Relaxed structures: AuAlO2

In AuAlO2, every Au atom was replaced by Cu, Ag or In. Each began in the structure of AuAlO2, and the atoms and the lattice relaxed within its symmetry.

AgAlO2 (P4/mmm), unstable to distortion according to a learned potential, relaxed in PBE+D3(BJ) (VASP):
{"group": "P4/mmm", "cell": {"a": 3.63, "c": 3.699}, "sites": [["Ag", "1b", 0, 0, 0.5], ["Al", "1c", 0.5, 0.5, 0], ["O", "2f", 0, 0.5, 0]]}

AgAlO2 (P4/mmm), held on the lattice of AuAlO2, relaxed in PBE+D3(BJ) (VASP):
{"group": "P4/mmm", "cell": {"a": 3.611, "c": 3.861}, "sites": [["Ag", "1b", 0, 0, 0.5], ["Al", "1c", 0.5, 0.5, 0], ["O", "2f", 0, 0.5, 0]]}
